Relaxed structures: SiC

Hydrostatic pressure was applied to SiC. The atoms and the lattice relaxed at each pressure.

SiC (P3m1), relaxed in optB86b-vdW (VASP):
{"group": "P3m1", "cell": {"a": 3.09, "c": 25.285}, "sites": [["C", "1a", 0, 0, 0.0748], ["C", "1a", 0, 0, 0.2749], ["C", "1a", 0, 0, 0.4749], ["C", "1a", 0, 0, 0.6751], ["C", "1b", "1/3", "2/3", 0.1751], ["C", "1b", "1/3", "2/3", 0.5752], ["C", "1b", "1/3", "2/3", 0.8752], ["C", "1c", "2/3", "1/3", 0.3752], ["C", "1c", "2/3", "1/3", 0.7749], ["C", "1c", "2/3", "1/3", 0.975], ["Si", "1a", 0, 0, 0.1999], ["Si", "1a", 0, 0, 0.4], ["Si", "1a", 0, 0, 0.6001], ["Si", "1a", 0, 0, 0.9999], ["Si", "1b", "1/3", "2/3", 0.0999], ["Si", "1b", "1/3", "2/3", 0.5], ["Si", "1b", "1/3", "2/3", 0.8], ["Si", "1c", "2/3", "1/3", 0.3], ["Si", "1c", "2/3", "1/3", 0.6999], ["Si", "1c", "2/3", "1/3", 0.9]]}

SiC (P3m1), relaxed in HSEsol (our DFT code):
{"group": "P3m1", "cell": {"a": 3.063, "c": 25.05}, "sites": [["C", "1a", 0, 0, 0.0749], ["C", "1a", 0, 0, 0.2749], ["C", "1a", 0, 0, 0.475], ["C", "1a", 0, 0, 0.675], ["C", "1b", "1/3", "2/3", 0.1751], ["C", "1b", "1/3", "2/3", 0.5752], ["C", "1b", "1/3", "2/3", 0.8752], ["C", "1c", "2/3", "1/3", 0.3752], ["C", "1c", "2/3", "1/3", 0.7749], ["C", "1c", "2/3", "1/3", 0.975], ["Si", "1a", 0, 0, 0.1999], ["Si", "1a", 0, 0, 0.4], ["Si", "1a", 0, 0, 0.6], ["Si", "1a", 0, 0, 0.9999], ["Si", "1b", "1/3", "2/3", 0.0999], ["Si", "1b", "1/3", "2/3", 0.5], ["Si", "1b", "1/3", "2/3", 0.8], ["Si", "1c", "2/3", "1/3", 0.3], ["Si", "1c", "2/3", "1/3", 0.6999], ["Si", "1c", "2/3", "1/3", 0.9]]}

SiC (P3m1), at 4 GPa, relaxed in r2SCAN (our DFT code):
{"group": "P3m1", "cell": {"a": 3.061, "c": 25.039}, "sites": [["C", "1a", 0, 0, 0.0749], ["C", "1a", 0, 0, 0.2749], ["C", "1a", 0, 0, 0.475], ["C", "1a", 0, 0, 0.675], ["C", "1b", "1/3", "2/3", 0.1751], ["C", "1b", "1/3", "2/3", 0.5752], ["C", "1b", "1/3", "2/3", 0.8752], ["C", "1c", "2/3", "1/3", 0.3752], ["C", "1c", "2/3", "1/3", 0.7749], ["C", "1c", "2/3", "1/3", 0.975], ["Si", "1a", 0, 0, 0.1999], ["Si", "1a", 0, 0, 0.4], ["Si", "1a", 0, 0, 0.6], ["Si", "1a", 0, 0, 0.9999], ["Si", "1b", "1/3", "2/3", 0.0999], ["Si", "1b", "1/3", "2/3", 0.5], ["Si", "1b", "1/3", "2/3", 0.8], ["Si", "1c", "2/3", "1/3", 0.3], ["Si", "1c", "2/3", "1/3", 0.6999], ["Si", "1c", "2/3", "1/3", 0.9]]}

SiC (P3m1), at 4 GPa, relaxed in PBEsol (our DFT code):
{"group": "P3m1", "cell": {"a": 3.061, "c": 25.035}, "sites": [["C", "1a", 0, 0, 0.0749], ["C", "1a", 0, 0, 0.2749], ["C", "1a", 0, 0, 0.475], ["C", "1a", 0, 0, 0.675], ["C", "1b", "1/3", "2/3", 0.1751], ["C", "1b", "1/3", "2/3", 0.5752], ["C", "1b", "1/3", "2/3", 0.8752], ["C", "1c", "2/3", "1/3", 0.3752], ["C", "1c", "2/3", "1/3", 0.7749], ["C", "1c", "2/3", "1/3", 0.975], ["Si", "1a", 0, 0, 0.1999], ["Si", "1a", 0, 0, 0.4], ["Si", "1a", 0, 0, 0.6], ["Si", "1a", 0, 0, 0.9999], ["Si", "1b", "1/3", "2/3", 0.0999], ["Si", "1b", "1/3", "2/3", 0.5], ["Si", "1b", "1/3", "2/3", 0.8], ["Si", "1c", "2/3", "1/3", 0.3], ["Si", "1c", "2/3", "1/3", 0.6999], ["Si", "1c", "2/3", "1/3", 0.9]]}

SiC (P3m1), at 4 GPa, relaxed in optB86b-vdW (VASP):
{"group": "P3m1", "cell": {"a": 3.072, "c": 25.133}, "sites": [["C", "1a", 0, 0, 0.0748], ["C", "1a", 0, 0, 0.2749], ["C", "1a", 0, 0, 0.4749], ["C", "1a", 0, 0, 0.675], ["C", "1b", "1/3", "2/3", 0.1751], ["C", "1b", "1/3", "2/3", 0.5752], ["C", "1b", "1/3", "2/3", 0.8752], ["C", "1c", "2/3", "1/3", 0.3752], ["C", "1c", "2/3", "1/3", 0.7749], ["C", "1c", "2/3", "1/3", 0.975], ["Si", "1a", 0, 0, 0.1999], ["Si", "1a", 0, 0, 0.4], ["Si", "1a", 0, 0, 0.6001], ["Si", "1a", 0, 0, 0.9999], ["Si", "1b", "1/3", "2/3", 0.0999], ["Si", "1b", "1/3", "2/3", 0.5], ["Si", "1b", "1/3", "2/3", 0.8], ["Si", "1c", "2/3", "1/3", 0.3], ["Si", "1c", "2/3", "1/3", 0.6999], ["Si", "1c", "2/3", "1/3", 0.9]]}

SiC (P3m1), at 4 GPa, relaxed in r2SCAN+D4 (our DFT code):
{"group": "P3m1", "cell": {"a": 3.054, "c": 24.983}, "sites": [["C", "1a", 0, 0, 0.0749], ["C", "1a", 0, 0, 0.2749], ["C", "1a", 0, 0, 0.475], ["C", "1a", 0, 0, 0.675], ["C", "1b", "1/3", "2/3", 0.1751], ["C", "1b", "1/3", "2/3", 0.5752], ["C", "1b", "1/3", "2/3", 0.8752], ["C", "1c", "2/3", "1/3", 0.3752], ["C", "1c", "2/3", "1/3", 0.7749], ["C", "1c", "2/3", "1/3", 0.975], ["Si", "1a", 0, 0, 0.1999], ["Si", "1a", 0, 0, 0.4], ["Si", "1a", 0, 0, 0.6], ["Si", "1a", 0, 0, 0.9999], ["Si", "1b", "1/3", "2/3", 0.0999], ["Si", "1b", "1/3", "2/3", 0.5], ["Si", "1b", "1/3", "2/3", 0.8], ["Si", "1c", "2/3", "1/3", 0.3], ["Si", "1c", "2/3", "1/3", 0.6999], ["Si", "1c", "2/3", "1/3", 0.9]]}

SiC (P3m1), at 4 GPa, relaxed in OFR2 (VASP):
{"group": "P3m1", "cell": {"a": 3.068, "c": 25.113}, "sites": [["C", "1a", 0, 0, 0.0748], ["C", "1a", 0, 0, 0.2749], ["C", "1a", 0, 0, 0.4749], ["C", "1a", 0, 0, 0.6751], ["C", "1b", "1/3", "2/3", 0.1751], ["C", "1b", "1/3", "2/3", 0.5753], ["C", "1b", "1/3", "2/3", 0.8752], ["C", "1c", "2/3", "1/3", 0.3752], ["C", "1c", "2/3", "1/3", 0.7749], ["C", "1c", "2/3", "1/3", 0.975], ["Si", "1a", 0, 0, 0.1999], ["Si", "1a", 0, 0, 0.4], ["Si", "1a", 0, 0, 0.6001], ["Si", "1a", 0, 0, 0.9999], ["Si", "1b", "1/3", "2/3", 0.0999], ["Si", "1b", "1/3", "2/3", 0.5001], ["Si", "1b", "1/3", "2/3", 0.8], ["Si", "1c", "2/3", "1/3", 0.3], ["Si", "1c", "2/3", "1/3", 0.6999], ["Si", "1c", "2/3", "1/3", 0.9]]}

SiC (P3m1), at 4 GPa, relaxed in HSEsol (our DFT code):
{"group": "P3m1", "cell": {"a": 3.046, "c": 24.913}, "sites": [["C", "1a", 0, 0, 0.0749], ["C", "1a", 0, 0, 0.2749], ["C", "1a", 0, 0, 0.475], ["C", "1a", 0, 0, 0.675], ["C", "1b", "1/3", "2/3", 0.1751], ["C", "1b", "1/3", "2/3", 0.5752], ["C", "1b", "1/3", "2/3", 0.8752], ["C", "1c", "2/3", "1/3", 0.3752], ["C", "1c", "2/3", "1/3", 0.7749], ["C", "1c", "2/3", "1/3", 0.975], ["Si", "1a", 0, 0, 0.1999], ["Si", "1a", 0, 0, 0.4], ["Si", "1a", 0, 0, 0.6], ["Si", "1a", 0, 0, 0.9999], ["Si", "1b", "1/3", "2/3", 0.0999], ["Si", "1b", "1/3", "2/3", 0.5], ["Si", "1b", "1/3", "2/3", 0.8], ["Si", "1c", "2/3", "1/3", 0.3], ["Si", "1c", "2/3", "1/3", 0.6999], ["Si", "1c", "2/3", "1/3", 0.9]]}

SiC (P3m1), at 4 GPa, relaxed in HSE06 (VASP):
{"group": "P3m1", "cell": {"a": 3.055, "c": 24.982}, "sites": [["C", "1a", 0, 0, 0.0749], ["C", "1a", 0, 0, 0.2749], ["C", "1a", 0, 0, 0.475], ["C", "1a", 0, 0, 0.675], ["C", "1b", "1/3", "2/3", 0.1751], ["C", "1b", "1/3", "2/3", 0.5752], ["C", "1b", "1/3", "2/3", 0.8752], ["C", "1c", "2/3", "1/3", 0.3752], ["C", "1c", "2/3", "1/3", 0.7749], ["C", "1c", "2/3", "1/3", 0.975], ["Si", "1a", 0, 0, 0.1999], ["Si", "1a", 0, 0, 0.4], ["Si", "1a", 0, 0, 0.6], ["Si", "1a", 0, 0, 0.9999], ["Si", "1b", "1/3", "2/3", 0.0999], ["Si", "1b", "1/3", "2/3", 0.5], ["Si", "1b", "1/3", "2/3", 0.8], ["Si", "1c", "2/3", "1/3", 0.3], ["Si", "1c", "2/3", "1/3", 0.6999], ["Si", "1c", "2/3", "1/3", 0.9]]}

SiC (P3m1), at 8 GPa, relaxed in r2SCAN (our DFT code):
{"group": "P3m1", "cell": {"a": 3.045, "c": 24.905}, "sites": [["C", "1a", 0, 0, 0.0749], ["C", "1a", 0, 0, 0.2749], ["C", "1a", 0, 0, 0.475], ["C", "1a", 0, 0, 0.675], ["C", "1b", "1/3", "2/3", 0.1751], ["C", "1b", "1/3", "2/3", 0.5752], ["C", "1b", "1/3", "2/3", 0.8752], ["C", "1c", "2/3", "1/3", 0.3752], ["C", "1c", "2/3", "1/3", 0.7749], ["C", "1c", "2/3", "1/3", 0.975], ["Si", "1a", 0, 0, 0.1999], ["Si", "1a", 0, 0, 0.4], ["Si", "1a", 0, 0, 0.6], ["Si", "1a", 0, 0, 0.9999], ["Si", "1b", "1/3", "2/3", 0.0999], ["Si", "1b", "1/3", "2/3", 0.5], ["Si", "1b", "1/3", "2/3", 0.8], ["Si", "1c", "2/3", "1/3", 0.3], ["Si", "1c", "2/3", "1/3", 0.6999], ["Si", "1c", "2/3", "1/3", 0.9]]}

SiC (P3m1), at 8 GPa, relaxed in PBEsol (our DFT code):
{"group": "P3m1", "cell": {"a": 3.044, "c": 24.898}, "sites": [["C", "1a", 0, 0, 0.0749], ["C", "1a", 0, 0, 0.2749], ["C", "1a", 0, 0, 0.475], ["C", "1a", 0, 0, 0.675], ["C", "1b", "1/3", "2/3", 0.1751], ["C", "1b", "1/3", "2/3", 0.5752], ["C", "1b", "1/3", "2/3", 0.8752], ["C", "1c", "2/3", "1/3", 0.3752], ["C", "1c", "2/3", "1/3", 0.7749], ["C", "1c", "2/3", "1/3", 0.975], ["Si", "1a", 0, 0, 0.1999], ["Si", "1a", 0, 0, 0.4], ["Si", "1a", 0, 0, 0.6], ["Si", "1a", 0, 0, 0.9999], ["Si", "1b", "1/3", "2/3", 0.0999], ["Si", "1b", "1/3", "2/3", 0.5], ["Si", "1b", "1/3", "2/3", 0.8], ["Si", "1c", "2/3", "1/3", 0.3], ["Si", "1c", "2/3", "1/3", 0.6999], ["Si", "1c", "2/3", "1/3", 0.9]]}

SiC (P3m1), at 8 GPa, relaxed in optB86b-vdW (VASP):
{"group": "P3m1", "cell": {"a": 3.055, "c": 24.992}, "sites": [["C", "1a", 0, 0, 0.0748], ["C", "1a", 0, 0, 0.2749], ["C", "1a", 0, 0, 0.4749], ["C", "1a", 0, 0, 0.675], ["C", "1b", "1/3", "2/3", 0.1751], ["C", "1b", "1/3", "2/3", 0.5752], ["C", "1b", "1/3", "2/3", 0.8752], ["C", "1c", "2/3", "1/3", 0.3752], ["C", "1c", "2/3", "1/3", 0.7749], ["C", "1c", "2/3", "1/3", 0.975], ["Si", "1a", 0, 0, 0.1999], ["Si", "1a", 0, 0, 0.4], ["Si", "1a", 0, 0, 0.6001], ["Si", "1a", 0, 0, 0.9999], ["Si", "1b", "1/3", "2/3", 0.0999], ["Si", "1b", "1/3", "2/3", 0.5], ["Si", "1b", "1/3", "2/3", 0.8], ["Si", "1c", "2/3", "1/3", 0.3], ["Si", "1c", "2/3", "1/3", 0.6999], ["Si", "1c", "2/3", "1/3", 0.9]]}

SiC (P3m1), at 8 GPa, relaxed in r2SCAN+D4 (our DFT code):
{"group": "P3m1", "cell": {"a": 3.038, "c": 24.85}, "sites": [["C", "1a", 0, 0, 0.0749], ["C", "1a", 0, 0, 0.2749], ["C", "1a", 0, 0, 0.475], ["C", "1a", 0, 0, 0.675], ["C", "1b", "1/3", "2/3", 0.1751], ["C", "1b", "1/3", "2/3", 0.5752], ["C", "1b", "1/3", "2/3", 0.8752], ["C", "1c", "2/3", "1/3", 0.3752], ["C", "1c", "2/3", "1/3", 0.7749], ["C", "1c", "2/3", "1/3", 0.975], ["Si", "1a", 0, 0, 0.1999], ["Si", "1a", 0, 0, 0.4], ["Si", "1a", 0, 0, 0.6], ["Si", "1a", 0, 0, 0.9999], ["Si", "1b", "1/3", "2/3", 0.0999], ["Si", "1b", "1/3", "2/3", 0.5], ["Si", "1b", "1/3", "2/3", 0.8], ["Si", "1c", "2/3", "1/3", 0.3], ["Si", "1c", "2/3", "1/3", 0.6999], ["Si", "1c", "2/3", "1/3", 0.9]]}

SiC (P3m1), at 8 GPa, relaxed in OFR2 (VASP):
{"group": "P3m1", "cell": {"a": 3.051, "c": 24.973}, "sites": [["C", "1a", 0, 0, 0.0748], ["C", "1a", 0, 0, 0.2749], ["C", "1a", 0, 0, 0.4749], ["C", "1a", 0, 0, 0.6751], ["C", "1b", "1/3", "2/3", 0.1751], ["C", "1b", "1/3", "2/3", 0.5752], ["C", "1b", "1/3", "2/3", 0.8752], ["C", "1c", "2/3", "1/3", 0.3752], ["C", "1c", "2/3", "1/3", 0.7749], ["C", "1c", "2/3", "1/3", 0.975], ["Si", "1a", 0, 0, 0.1999], ["Si", "1a", 0, 0, 0.4], ["Si", "1a", 0, 0, 0.6001], ["Si", "1a", 0, 0, 0.9999], ["Si", "1b", "1/3", "2/3", 0.0999], ["Si", "1b", "1/3", "2/3", 0.5001], ["Si", "1b", "1/3", "2/3", 0.8], ["Si", "1c", "2/3", "1/3", 0.3], ["Si", "1c", "2/3", "1/3", 0.6999], ["Si", "1c", "2/3", "1/3", 0.9]]}

SiC (P3m1), at 8 GPa, relaxed in HSEsol (our DFT code):
{"group": "P3m1", "cell": {"a": 3.031, "c": 24.785}, "sites": [["C", "1a", 0, 0, 0.0749], ["C", "1a", 0, 0, 0.2749], ["C", "1a", 0, 0, 0.475], ["C", "1a", 0, 0, 0.675], ["C", "1b", "1/3", "2/3", 0.1751], ["C", "1b", "1/3", "2/3", 0.5752], ["C", "1b", "1/3", "2/3", 0.8752], ["C", "1c", "2/3", "1/3", 0.3752], ["C", "1c", "2/3", "1/3", 0.7749], ["C", "1c", "2/3", "1/3", 0.975], ["Si", "1a", 0, 0, 0.1999], ["Si", "1a", 0, 0, 0.4], ["Si", "1a", 0, 0, 0.6], ["Si", "1a", 0, 0, 0.9999], ["Si", "1b", "1/3", "2/3", 0.0999], ["Si", "1b", "1/3", "2/3", 0.5], ["Si", "1b", "1/3", "2/3", 0.8], ["Si", "1c", "2/3", "1/3", 0.3], ["Si", "1c", "2/3", "1/3", 0.6999], ["Si", "1c", "2/3", "1/3", 0.9]]}

SiC (P3m1), at 8 GPa, relaxed in HSE06 (VASP):
{"group": "P3m1", "cell": {"a": 3.039, "c": 24.851}, "sites": [["C", "1a", 0, 0, 0.0749], ["C", "1a", 0, 0, 0.2749], ["C", "1a", 0, 0, 0.475], ["C", "1a", 0, 0, 0.675], ["C", "1b", "1/3", "2/3", 0.1751], ["C", "1b", "1/3", "2/3", 0.5752], ["C", "1b", "1/3", "2/3", 0.8752], ["C", "1c", "2/3", "1/3", 0.3752], ["C", "1c", "2/3", "1/3", 0.7749], ["C", "1c", "2/3", "1/3", 0.975], ["Si", "1a", 0, 0, 0.1999], ["Si", "1a", 0, 0, 0.4], ["Si", "1a", 0, 0, 0.6], ["Si", "1a", 0, 0, 0.9999], ["Si", "1b", "1/3", "2/3", 0.0999], ["Si", "1b", "1/3", "2/3", 0.5], ["Si", "1b", "1/3", "2/3", 0.8], ["Si", "1c", "2/3", "1/3", 0.3], ["Si", "1c", "2/3", "1/3", 0.6999], ["Si", "1c", "2/3", "1/3", 0.9]]}

SiC (P3m1), at 12 GPa, relaxed in r2SCAN (our DFT code):
{"group": "P3m1", "cell": {"a": 3.029, "c": 24.779}, "sites": [["C", "1a", 0, 0, 0.0749], ["C", "1a", 0, 0, 0.2749], ["C", "1a", 0, 0, 0.475], ["C", "1a", 0, 0, 0.675], ["C", "1b", "1/3", "2/3", 0.1751], ["C", "1b", "1/3", "2/3", 0.5752], ["C", "1b", "1/3", "2/3", 0.8752], ["C", "1c", "2/3", "1/3", 0.3752], ["C", "1c", "2/3", "1/3", 0.7749], ["C", "1c", "2/3", "1/3", 0.975], ["Si", "1a", 0, 0, 0.1999], ["Si", "1a", 0, 0, 0.4], ["Si", "1a", 0, 0, 0.6], ["Si", "1a", 0, 0, 0.9999], ["Si", "1b", "1/3", "2/3", 0.0999], ["Si", "1b", "1/3", "2/3", 0.5], ["Si", "1b", "1/3", "2/3", 0.8], ["Si", "1c", "2/3", "1/3", 0.3], ["Si", "1c", "2/3", "1/3", 0.6999], ["Si", "1c", "2/3", "1/3", 0.9]]}

SiC (P3m1), at 12 GPa, relaxed in PBEsol (our DFT code):
{"group": "P3m1", "cell": {"a": 3.029, "c": 24.769}, "sites": [["C", "1a", 0, 0, 0.0749], ["C", "1a", 0, 0, 0.2749], ["C", "1a", 0, 0, 0.475], ["C", "1a", 0, 0, 0.675], ["C", "1b", "1/3", "2/3", 0.1751], ["C", "1b", "1/3", "2/3", 0.5752], ["C", "1b", "1/3", "2/3", 0.8752], ["C", "1c", "2/3", "1/3", 0.3752], ["C", "1c", "2/3", "1/3", 0.7749], ["C", "1c", "2/3", "1/3", 0.975], ["Si", "1a", 0, 0, 0.1999], ["Si", "1a", 0, 0, 0.4], ["Si", "1a", 0, 0, 0.6], ["Si", "1a", 0, 0, 0.9999], ["Si", "1b", "1/3", "2/3", 0.0999], ["Si", "1b", "1/3", "2/3", 0.5], ["Si", "1b", "1/3", "2/3", 0.8], ["Si", "1c", "2/3", "1/3", 0.3], ["Si", "1c", "2/3", "1/3", 0.6999], ["Si", "1c", "2/3", "1/3", 0.9]]}

SiC (P3m1), at 12 GPa, relaxed in optB86b-vdW (VASP):
{"group": "P3m1", "cell": {"a": 3.039, "c": 24.859}, "sites": [["C", "1a", 0, 0, 0.0748], ["C", "1a", 0, 0, 0.2749], ["C", "1a", 0, 0, 0.4749], ["C", "1a", 0, 0, 0.675], ["C", "1b", "1/3", "2/3", 0.1751], ["C", "1b", "1/3", "2/3", 0.5752], ["C", "1b", "1/3", "2/3", 0.8752], ["C", "1c", "2/3", "1/3", 0.3752], ["C", "1c", "2/3", "1/3", 0.7749], ["C", "1c", "2/3", "1/3", 0.975], ["Si", "1a", 0, 0, 0.1999], ["Si", "1a", 0, 0, 0.4], ["Si", "1a", 0, 0, 0.6001], ["Si", "1a", 0, 0, 0.9999], ["Si", "1b", "1/3", "2/3", 0.0999], ["Si", "1b", "1/3", "2/3", 0.5], ["Si", "1b", "1/3", "2/3", 0.8], ["Si", "1c", "2/3", "1/3", 0.3], ["Si", "1c", "2/3", "1/3", 0.6999], ["Si", "1c", "2/3", "1/3", 0.9]]}

SiC (P3m1), at 12 GPa, relaxed in r2SCAN+D4 (our DFT code):
{"group": "P3m1", "cell": {"a": 3.023, "c": 24.726}, "sites": [["C", "1a", 0, 0, 0.0749], ["C", "1a", 0, 0, 0.2749], ["C", "1a", 0, 0, 0.475], ["C", "1a", 0, 0, 0.675], ["C", "1b", "1/3", "2/3", 0.1751], ["C", "1b", "1/3", "2/3", 0.5752], ["C", "1b", "1/3", "2/3", 0.8752], ["C", "1c", "2/3", "1/3", 0.3752], ["C", "1c", "2/3", "1/3", 0.7749], ["C", "1c", "2/3", "1/3", 0.975], ["Si", "1a", 0, 0, 0.1999], ["Si", "1a", 0, 0, 0.4], ["Si", "1a", 0, 0, 0.6], ["Si", "1a", 0, 0, 0.9999], ["Si", "1b", "1/3", "2/3", 0.0999], ["Si", "1b", "1/3", "2/3", 0.5], ["Si", "1b", "1/3", "2/3", 0.8], ["Si", "1c", "2/3", "1/3", 0.3], ["Si", "1c", "2/3", "1/3", 0.6999], ["Si", "1c", "2/3", "1/3", 0.9]]}

SiC (P3m1), at 12 GPa, relaxed in OFR2 (VASP):
{"group": "P3m1", "cell": {"a": 3.036, "c": 24.842}, "sites": [["C", "1a", 0, 0, 0.0748], ["C", "1a", 0, 0, 0.2749], ["C", "1a", 0, 0, 0.4749], ["C", "1a", 0, 0, 0.6751], ["C", "1b", "1/3", "2/3", 0.1751], ["C", "1b", "1/3", "2/3", 0.5752], ["C", "1b", "1/3", "2/3", 0.8752], ["C", "1c", "2/3", "1/3", 0.3752], ["C", "1c", "2/3", "1/3", 0.7749], ["C", "1c", "2/3", "1/3", 0.975], ["Si", "1a", 0, 0, 0.1999], ["Si", "1a", 0, 0, 0.4], ["Si", "1a", 0, 0, 0.6001], ["Si", "1a", 0, 0, 0.9999], ["Si", "1b", "1/3", "2/3", 0.0999], ["Si", "1b", "1/3", "2/3", 0.5001], ["Si", "1b", "1/3", "2/3", 0.8], ["Si", "1c", "2/3", "1/3", 0.3], ["Si", "1c", "2/3", "1/3", 0.6999], ["Si", "1c", "2/3", "1/3", 0.9]]}

SiC (P3m1), at 12 GPa, relaxed in HSEsol (our DFT code):
{"group": "P3m1", "cell": {"a": 3.016, "c": 24.664}, "sites": [["C", "1a", 0, 0, 0.0749], ["C", "1a", 0, 0, 0.2749], ["C", "1a", 0, 0, 0.475], ["C", "1a", 0, 0, 0.675], ["C", "1b", "1/3", "2/3", 0.1751], ["C", "1b", "1/3", "2/3", 0.5752], ["C", "1b", "1/3", "2/3", 0.8752], ["C", "1c", "2/3", "1/3", 0.3752], ["C", "1c", "2/3", "1/3", 0.7749], ["C", "1c", "2/3", "1/3", 0.975], ["Si", "1a", 0, 0, 0.1999], ["Si", "1a", 0, 0, 0.3999], ["Si", "1a", 0, 0, 0.6], ["Si", "1a", 0, 0, 0.9999], ["Si", "1b", "1/3", "2/3", 0.0999], ["Si", "1b", "1/3", "2/3", 0.5], ["Si", "1b", "1/3", "2/3", 0.8], ["Si", "1c", "2/3", "1/3", 0.3], ["Si", "1c", "2/3", "1/3", 0.6999], ["Si", "1c", "2/3", "1/3", 0.9]]}

SiC (P3m1), at 12 GPa, relaxed in HSE06 (VASP):
{"group": "P3m1", "cell": {"a": 3.024, "c": 24.727}, "sites": [["C", "1a", 0, 0, 0.0749], ["C", "1a", 0, 0, 0.2749], ["C", "1a", 0, 0, 0.475], ["C", "1a", 0, 0, 0.675], ["C", "1b", "1/3", "2/3", 0.1751], ["C", "1b", "1/3", "2/3", 0.5752], ["C", "1b", "1/3", "2/3", 0.8752], ["C", "1c", "2/3", "1/3", 0.3752], ["C", "1c", "2/3", "1/3", 0.7749], ["C", "1c", "2/3", "1/3", 0.975], ["Si", "1a", 0, 0, 0.1999], ["Si", "1a", 0, 0, 0.4], ["Si", "1a", 0, 0, 0.6], ["Si", "1a", 0, 0, 0.9999], ["Si", "1b", "1/3", "2/3", 0.0999], ["Si", "1b", "1/3", "2/3", 0.5], ["Si", "1b", "1/3", "2/3", 0.8], ["Si", "1c", "2/3", "1/3", 0.3], ["Si", "1c", "2/3", "1/3", 0.6999], ["Si", "1c", "2/3", "1/3", 0.9]]}

SiC (P3m1), at 16 GPa, relaxed in r2SCAN (our DFT code):
{"group": "P3m1", "cell": {"a": 3.015, "c": 24.66}, "sites": [["C", "1a", 0, 0, 0.0749], ["C", "1a", 0, 0, 0.2749], ["C", "1a", 0, 0, 0.475], ["C", "1a", 0, 0, 0.675], ["C", "1b", "1/3", "2/3", 0.1751], ["C", "1b", "1/3", "2/3", 0.5752], ["C", "1b", "1/3", "2/3", 0.8752], ["C", "1c", "2/3", "1/3", 0.3752], ["C", "1c", "2/3", "1/3", 0.7749], ["C", "1c", "2/3", "1/3", 0.975], ["Si", "1a", 0, 0, 0.1999], ["Si", "1a", 0, 0, 0.4], ["Si", "1a", 0, 0, 0.6], ["Si", "1a", 0, 0, 0.9999], ["Si", "1b", "1/3", "2/3", 0.0999], ["Si", "1b", "1/3", "2/3", 0.5], ["Si", "1b", "1/3", "2/3", 0.8], ["Si", "1c", "2/3", "1/3", 0.3], ["Si", "1c", "2/3", "1/3", 0.6999], ["Si", "1c", "2/3", "1/3", 0.9]]}

SiC (P3m1), at 16 GPa, relaxed in PBEsol (our DFT code):
{"group": "P3m1", "cell": {"a": 3.014, "c": 24.648}, "sites": [["C", "1a", 0, 0, 0.0749], ["C", "1a", 0, 0, 0.2749], ["C", "1a", 0, 0, 0.475], ["C", "1a", 0, 0, 0.675], ["C", "1b", "1/3", "2/3", 0.1751], ["C", "1b", "1/3", "2/3", 0.5752], ["C", "1b", "1/3", "2/3", 0.8752], ["C", "1c", "2/3", "1/3", 0.3752], ["C", "1c", "2/3", "1/3", 0.7749], ["C", "1c", "2/3", "1/3", 0.975], ["Si", "1a", 0, 0, 0.1999], ["Si", "1a", 0, 0, 0.4], ["Si", "1a", 0, 0, 0.6], ["Si", "1a", 0, 0, 0.9999], ["Si", "1b", "1/3", "2/3", 0.0999], ["Si", "1b", "1/3", "2/3", 0.5], ["Si", "1b", "1/3", "2/3", 0.8], ["Si", "1c", "2/3", "1/3", 0.3], ["Si", "1c", "2/3", "1/3", 0.6999], ["Si", "1c", "2/3", "1/3", 0.9]]}

SiC (P3m1), at 16 GPa, relaxed in optB86b-vdW (VASP):
{"group": "P3m1", "cell": {"a": 3.024, "c": 24.735}, "sites": [["C", "1a", 0, 0, 0.0748], ["C", "1a", 0, 0, 0.2749], ["C", "1a", 0, 0, 0.4749], ["C", "1a", 0, 0, 0.675], ["C", "1b", "1/3", "2/3", 0.1751], ["C", "1b", "1/3", "2/3", 0.5752], ["C", "1b", "1/3", "2/3", 0.8752], ["C", "1c", "2/3", "1/3", 0.3752], ["C", "1c", "2/3", "1/3", 0.7749], ["C", "1c", "2/3", "1/3", 0.975], ["Si", "1a", 0, 0, 0.1999], ["Si", "1a", 0, 0, 0.4], ["Si", "1a", 0, 0, 0.6001], ["Si", "1a", 0, 0, 0.9999], ["Si", "1b", "1/3", "2/3", 0.0999], ["Si", "1b", "1/3", "2/3", 0.5], ["Si", "1b", "1/3", "2/3", 0.8], ["Si", "1c", "2/3", "1/3", 0.3], ["Si", "1c", "2/3", "1/3", 0.6999], ["Si", "1c", "2/3", "1/3", 0.9]]}

SiC (P3m1), at 16 GPa, relaxed in r2SCAN+D4 (our DFT code):
{"group": "P3m1", "cell": {"a": 3.009, "c": 24.608}, "sites": [["C", "1a", 0, 0, 0.0749], ["C", "1a", 0, 0, 0.2749], ["C", "1a", 0, 0, 0.475], ["C", "1a", 0, 0, 0.675], ["C", "1b", "1/3", "2/3", 0.1751], ["C", "1b", "1/3", "2/3", 0.5752], ["C", "1b", "1/3", "2/3", 0.8752], ["C", "1c", "2/3", "1/3", 0.3752], ["C", "1c", "2/3", "1/3", 0.7749], ["C", "1c", "2/3", "1/3", 0.975], ["Si", "1a", 0, 0, 0.1999], ["Si", "1a", 0, 0, 0.4], ["Si", "1a", 0, 0, 0.6], ["Si", "1a", 0, 0, 0.9999], ["Si", "1b", "1/3", "2/3", 0.0999], ["Si", "1b", "1/3", "2/3", 0.5], ["Si", "1b", "1/3", "2/3", 0.8], ["Si", "1c", "2/3", "1/3", 0.3], ["Si", "1c", "2/3", "1/3", 0.6999], ["Si", "1c", "2/3", "1/3", 0.9]]}

SiC (P3m1), at 16 GPa, relaxed in OFR2 (VASP):
{"group": "P3m1", "cell": {"a": 3.021, "c": 24.719}, "sites": [["C", "1a", 0, 0, 0.0748], ["C", "1a", 0, 0, 0.2749], ["C", "1a", 0, 0, 0.4749], ["C", "1a", 0, 0, 0.675], ["C", "1b", "1/3", "2/3", 0.1751], ["C", "1b", "1/3", "2/3", 0.5752], ["C", "1b", "1/3", "2/3", 0.8752], ["C", "1c", "2/3", "1/3", 0.3752], ["C", "1c", "2/3", "1/3", 0.7749], ["C", "1c", "2/3", "1/3", 0.975], ["Si", "1a", 0, 0, 0.1999], ["Si", "1a", 0, 0, 0.4], ["Si", "1a", 0, 0, 0.6001], ["Si", "1a", 0, 0, 0.9999], ["Si", "1b", "1/3", "2/3", 0.0999], ["Si", "1b", "1/3", "2/3", 0.5001], ["Si", "1b", "1/3", "2/3", 0.8], ["Si", "1c", "2/3", "1/3", 0.3], ["Si", "1c", "2/3", "1/3", 0.6999], ["Si", "1c", "2/3", "1/3", 0.9]]}
